Relaxed structures: CdZn2S3

One point defect at a time was put into CdZn2S3: S vacancy (site 4 of 6); Cd vacancy (site 1 of 2). The perfect cell has 36 atoms. Its lattice was held, and the atoms relaxed.

A neutral S vacancy (site 4 of 6) in CdZn2S3 (P3m1), 36-atom cell, relaxed in PBE (VASP):
{"group": "P31m", "cell": {"a": 6.844, "c": 19.581}, "sites": [["Cd", "3c", 0, 0.2611, 0.3339], ["Cd", "3c", 0, 0.6644, 0.9998], ["S", "1a", 0, 0, 0.9475], ["S", "2b", "1/3", "2/3", 0.2948], ["S", "2b", "1/3", "2/3", 0.946], ["S", "3c", 0, 0.3316, 0.467], ["S", "3c", 0, 0.3329, 0.7874], ["S", "3c", 0, 0.6644, 0.1328], ["S", "3c", 0, 0.6659, 0.6277], ["Zn", "1a", 0, 0, 0.1507], ["Zn", "1a", 0, 0, 0.8252], ["Zn", "2b", "1/3", "2/3", 0.1773], ["Zn", "2b", "1/3", "2/3", 0.8242], ["Zn", "3c", 0, 0.3327, 0.6649], ["Zn", "3c", 0, 0.6674, 0.5051]]}

A neutral Cd vacancy (site 1 of 2) in CdZn2S3 (P3m1), 36-atom cell, spin-polarized, relaxed in PBE (VASP):
{"group": "P31m", "cell": {"a": 6.844, "c": 19.581}, "sites": [["Cd", "2b", "1/3", "2/3", 0.3346], ["Cd", "3c", 0, 0.3342, 0.0007], ["S", "1a", 0, 0, 0.4684], ["S", "1a", 0, 0, 0.7863], ["S", "2b", "1/3", "2/3", 0.4675], ["S", "2b", "1/3", "2/3", 0.7864], ["S", "3c", 0, 0.3336, 0.6274], ["S", "3c", 0, 0.3351, 0.1308], ["S", "3c", 0, 0.6672, 0.9452], ["S", "3c", 0, 0.699, 0.2903], ["Zn", "1a", 0, 0, 0.6642], ["Zn", "2b", "1/3", "2/3", 0.6644], ["Zn", "3c", 0, 0.327, 0.5039], ["Zn", "3c", 0, 0.667, 0.8245], ["Zn", "3c", 0, 0.6681, 0.1724]]}
